Crystal record: Zn2SnSiAs4 (P1)

This crystal was modelled from Hg2GeSiAs4 (I-4) by rearranging the Si and Hg atoms into a pattern of space group P1, then replacing Hg by Zn, then replacing Ge by Sn.

Structure relaxed by r2SCAN in the program VASP. Relaxed separately: PBEsol (VASP) and the machine-learned potential PET-OMat-S.

Computing times, on virtual CPUs of a shared Intel Xeon server
Method | k-points | One run
r2SCAN (VASP) | 5×5×4 | not given
r2SCAN (GPAW) | 5×5×4 | 32 min on 8 CPUs
PBEsol (VASP) | 5×5×4 | not given
MS1 (VASP) | 5×5×4 | not given
HSE06 (VASP) | 6×6×4 | not given
PET-OMat-S | n/a | under 1 s on 1 CPU
One run is the wall time to compute the 16-atom cell from scratch, at fixed geometry with those k-points, plus any analysis of its bands, orbitals and charges, which differs between methods. HSE06 (VASP) takes its exact exchange from every second k-point along each axis.

Method | Formation energy (eV/atom) | Volume per atom (Å³) | Bulk modulus (GPa)
r2SCAN | −0.226 | 23.46 | n/a
PBEsol | −0.116 | 23.29 | n/a
PET-OMat-S | −0.148 | 24.38 | 55

It has no band gap in r2SCAN.

At 0 K, PET-OMat-S finds no imaginary vibration at the zone centre.

The crystal is triclinic, P1 (No. 1), with a = 6.993 Å, b = 6.998 Å, c = 8.123 Å, α = 90.0°, β = 89.9°, γ = 70.8°. Its sites are Si (0.005, 0.491, 0.752), (0.008, 0.990, 0.998); Zn (0.494, 0.007, 0.248), (0.491, 0.508, 0.501), (0.481, 0.999, 0.748), (0.016, 0.504, 0.254); Sn (0.482, 0.499, 0.003), (0.021, 0.000, 0.496); As (0.890, 0.363, 0.997), (0.408, 0.866, 0.496), (0.867, 0.863, 0.764), (0.377, 0.366, 0.267), (0.866, 0.401, 0.508), (0.364, 0.894, 0.001), (0.361, 0.369, 0.736), (0.868, 0.878, 0.231). Zn has 4 As at 2.38 to 2.59 Å; Si has 4 As at 2.35 to 2.46 Å; Sn has 4 As at 2.54 to 2.74 Å.